Computed properties of YScGe2 (Pmc21)

The starting structure is a calculated one from the Alexandria database (agm003629817).

Structure relaxed by r2SCAN in our DFT code. Also run on that structure: the hybrid HSE06 (our DFT code). Relaxed separately: PBEsol (our DFT code) and the machine-learned potential PET-OMAD-S.

Computing times, on virtual CPUs of a shared Intel Xeon server
Method | k-points | One run
r2SCAN (our DFT code) | 10×7×5 | 1.8 min on 2 CPUs
r2SCAN (VASP) | 10×7×5 | not given
PBEsol (our DFT code) | 10×7×5 | 2.2 min on 1 CPU
r2SCAN+D3(BJ)-ATM (our DFT code) | 10×7×5 | 1.9 min on 1 CPU
rMS-RPBEl (VASP) | 10×7×5 | not given
HSE06 (our DFT code) | 10×7×5 | 2.5 min on 8 CPUs
HSE12 (our DFT code) | 10×7×5 | 2.8 min on 8 CPUs
PET-OMAD-S | n/a | under 1 s on 1 CPU
One run is the wall time to compute the 8-atom cell from scratch, at fixed geometry with those k-points, plus any analysis of its bands, orbitals and charges, which differs between methods.

HSE06 tends to make a metal's bands too wide and its moments too large, so a GGA is often nearer to measurement. The density of states is a broadened average over interpolated bands, and can be 20% or more from the value at the Fermi level itself.

The crystal is orthorhombic (Pmc21). Its primitive cell in JSON:
{"lattice_angstrom": [[3.8488, 0.0, 0.0], [0.0, 5.618, 0.0], [0.0, 0.0, 7.7534]], "species": ["Sc", "Sc", "Ge", "Ge", "Ge", "Ge", "Y", "Y"], "fractional": [[0.5, 0.3706, 0.3616], [0.5, 0.6294, 0.8616], [0.0, 0.3976, 0.6381], [0.0, 0.6024, 0.1381], [0.5, 0.1067, 0.723], [0.5, 0.8933, 0.223], [0.0, 0.1309, 0.001], [0.0, 0.8691, 0.501]]}

Property | r2SCAN | HSE06 | PBEsol | PET-OMAD-S
Formation energy (eV/atom) | −0.918 | n/a | −0.910 | −0.913
Volume per atom (Å³) | 20.96 | n/a | 20.36 | 20.37
Bulk modulus (GPa) | n/a | n/a | 92 | 87
Density of states at E_F (states/eV per atom) | 0.44 | 0.36 | 0.48 | n/a
Shear modulus (GPa) | n/a | n/a | 63 | 54
Debye temperature from elasticity (K) | n/a | n/a | 401 | 373

It has no band gap in r2SCAN, and the states at the Fermi level are mainly Sc d and Y d. It has none in HSE06 or HSE12 either.

At 0 K, PBEsol finds no imaginary vibration at the zone centre.